Relaxed structures: GaAlN2

Films of GaAlN2 with (11-20) faces were cut to different thicknesses. Each has the bulk's composition, and bare surfaces. Indices refer to the conventional cell of the ordered crystal (R3m). On the cubic axes of the simpler crystal in which Al and Ga aren't told apart, (11-20) is of the type {110}. The in-plane lattice was held at the bulk's, and all atoms relaxed.

The (11-20) surface of GaAlN2 (R3m), 4.7 Å film, relaxed in r2SCAN:
12
Lattice="5.4306 0.0008 0 -1.8111 5.1199 0 0 0 16.1388" pbc="T T F"
N 4.434 0.667 6.448
N 0.869 3.264 6.533
Ga -0.781 2.475 6.644
Al 1.011 5.042 6.678
Ga 5.386 0.031 8.069
N 1.787 0.697 8.069
Al 1.766 2.59 8.069
N 3.524 3.232 8.069
Ga -0.781 2.475 9.495
Al 1.011 5.042 9.461
N 0.869 3.264 9.606
N 4.434 0.667 9.691

The (11-20) surface of GaAlN2 (R3m), 6.3 Å film, relaxed in r2SCAN:
16
Lattice="5.4306 0.0008 0 -1.8111 5.1199 0 0 0 17.7082" pbc="T T F"
N 4.442 0.662 6.448
N 0.865 3.264 6.561
Ga -0.778 2.465 6.697
Al 1.029 5.034 6.728
Ga 5.412 0.02 7.988
Al 1.781 2.574 8.017
N 1.807 0.685 8.064
N 3.54 3.218 8.066
N 4.446 0.658 9.642
N 0.902 3.245 9.644
Al 2.687 0.014 9.691
Ga 4.506 2.58 9.72
Al 1.935 2.474 10.981
Ga -1.684 5.025 11.011
N 1.77 0.704 11.147
N 3.537 3.222 11.26

The (11-20) surface of GaAlN2 (R3m), 7.8 Å film, relaxed in r2SCAN:
20
Lattice="5.4306 0.0008 0 -1.8111 5.1199 0 0 0 19.2777" pbc="T T F"
N 4.449 0.654 6.447
N 0.876 3.258 6.562
Ga -0.765 2.457 6.676
Al 1.034 5.03 6.721
Ga 5.408 0.02 8.014
Al 1.783 2.576 8.041
N 3.545 3.215 8.049
N 1.81 0.682 8.07
Al 2.688 0.012 9.639
N 4.47 0.642 9.639
Ga 4.507 2.584 9.639
N 0.926 3.227 9.639
N 1.81 0.682 11.208
Al 1.783 2.576 11.237
N 3.545 3.215 11.229
Ga 5.408 0.02 11.264
Ga -0.765 2.457 12.602
Al 1.034 5.03 12.557
N 0.876 3.258 12.716
N 4.449 0.654 12.831

The (11-20) surface of GaAlN2 (R3m), 9.4 Å film, relaxed in r2SCAN:
24
Lattice="5.4306 0.0008 0 -1.8111 5.1199 0 0 0 20.8471" pbc="T T F"
N 4.453 0.651 6.444
N 0.878 3.256 6.57
Ga -0.763 2.453 6.681
Al 1.04 5.027 6.726
Ga 5.418 0.014 8.001
Al 1.788 2.571 8.042
N 1.816 0.679 8.073
N 3.549 3.211 8.052
N 4.47 0.642 9.623
N 0.924 3.228 9.645
Al 2.691 0.012 9.658
Ga 4.506 2.581 9.657
Ga 5.412 0.021 11.19
N 1.829 0.668 11.202
Al 1.786 2.571 11.189
N 3.564 3.202 11.224
Al 2.693 0.011 12.805
N 4.454 0.651 12.795
Ga 4.512 2.574 12.846
N 0.911 3.239 12.774
Al 1.946 2.467 14.121
Ga -1.669 5.013 14.166
N 1.783 0.696 14.277
N 3.548 3.211 14.403
